Crystal record: TiMo2S6 (P-31m)

TiMo2S6 was built from TiSn2S6 (P-31m; itself made from SnS2 by substitution) by replacing Sn by Mo.

Structure relaxed by r2SCAN+rVV10 in the program VASP. Relaxed separately: rev-vdW-DF2 (VASP).

Computing times, on virtual CPUs of a shared Intel Xeon server
Method | k-points | One run
r2SCAN+rVV10 (VASP) | 6×6×5 | 3.7 min on 2 CPUs
rev-vdW-DF2 (VASP) | 6×6×5 | 2.1 min on 4 CPUs
HSE06 (VASP) | 3×3×3 | 4.5 min on 6 CPUs
One run is the wall time to compute the 9-atom cell from scratch, at fixed geometry with those k-points, plus any analysis of its bands, orbitals and charges, which differs between methods.

A machine-learned potential finds that this structure, once disturbed, distorts and gains at least 24 meV per atom. The formation energy's elemental references include the S8 molecule. The density of states is a broadened average over interpolated bands, and can be 20% or more from the value at the Fermi level itself.

The crystal is trigonal (P-31m). Its primitive cell in extended XYZ format, in Å:
9
Lattice="5.66 0 0 -2.83 4.9017 0 0 0 5.8873" pbc="T T T"
S 1.87 0 1.509
S 3.79 0 4.378
S -0.935 1.619 1.509
S 0.935 1.619 4.378
S 1.895 3.282 1.509
S -1.895 3.282 4.378
Ti 0 0 0
Mo 0 3.268 0
Mo 2.83 1.634 0

Method | Formation energy (eV/atom) | Volume per atom (Å³) | Density of states at E_F (states/eV per atom)
r2SCAN+rVV10 | −1.018 | 18.15 | 0.47
rev-vdW-DF2 | −0.992 | 17.76 | 0.50

It has no band gap in r2SCAN+rVV10, and the states at the Fermi level are mainly Mo d and S p.